FeHg2Ga (P42/mnm)

The starting structure is that of CoGa3 (P42/mnm), with Co replaced by Fe, and the Ga on one of its sites replaced by Hg.

VASP relaxed the atoms and the lattice in PBE, with PBE PAW potentials (Fe_pv, Ga_d, Hg), a 520 eV cutoff, Gaussian smearing of 0.1 eV and 4×4×3 k-points along the computed cell's own vectors. The spins are collinear and spin–orbit coupling is left out, so no moment has an orbital part. An atom's moment is the part within a sphere round it, so the atoms' moments needn't add up to the cell's. In a test, such moments on V to Ni lay typically 0.2 to 0.4 μB from measured ordered moments. In a test, a search of spin orders like the one below ended with antiparallel spins for three in four known antiferromagnets, and with parallel ones for seven in eight ferromagnets.

Computing times, on virtual CPUs of a shared Intel Xeon server
Method | k-points | Work | Runs | Total CPU time
PBE (VASP) | 4×4×3 | 1 cell of 16 atoms, relaxed | 9 | 6.4 h
A total includes any relaxation, mostly from another method's geometry, and further runs for band edges, spin states, other properties or references, whose cells and meshes can differ.

The atoms moved far, or the cell changed much in shape, as it relaxed. So its bonds may not be those of the starting structure. The PBE formation energy is against the pure elements, each relaxed by the same method, and has no fitted corrections. In a test on known compounds, such values lay typically 0.05 eV per atom from measured enthalpies, and over 0.18 in one case of ten.

The crystal is tetragonal (P42/mnm). Its 16-atom cell in fractional coordinates:
a, b, c = 6.347, 6.347, 8.003 Å; α, β, γ = 90°, 90°, 90°
Fe 0.8709 0.1291 0
Fe 0.6291 0.6291 0.5
Fe 0.3709 0.3709 0.5
Fe 0.1291 0.8709 0
Ga 0.5 0 0
Ga 0.5 0 0.5
Ga 0 0.5 0
Ga 0 0.5 0.5
Hg 0.672 0.328 0.7521
Hg 0.828 0.828 0.7479
Hg 0.172 0.172 0.7479
Hg 0.328 0.672 0.7521
Hg 0.328 0.672 0.2479
Hg 0.672 0.328 0.2479
Hg 0.828 0.828 0.2521
Hg 0.172 0.172 0.2521

Spin moments in μB, in the same order of atoms:
PBE: 1.88 −1.88 −1.88 1.88 −0.07 0.07 −0.07 0.07 −0.01 0.01 0.01 −0.01 −0.01 −0.01 0.01 0.01

Net spin moment of the 16-atom cell: PBE gives 0.00 μB
Formation energy: PBE gives 0.129 eV/atom
Volume: PBE gives 20.15 Å³ per atom

In PBE the state given has antiparallel spins that cancel, and no gap or one of under 0.1 eV. Its spins started with sizes of 3 μB on Fe. The crystal was first relaxed from a start with parallel spins, and two other patterns of signs were then tried at that geometry. The lower lay 28 meV per atom of Fe below the first state, so it was relaxed in its turn and is the one given. The first had no atom with a moment of 0.1 μB or more, with a net moment of 0.00 μB for this cell. An order that wasn't tried may lie lower. The relaxation kept the symmetry of the atoms and their starting spins. Any distortions of under 0.02 Å were then averaged out.

As the formation energy is positive, the crystal is unstable against its elements in this method.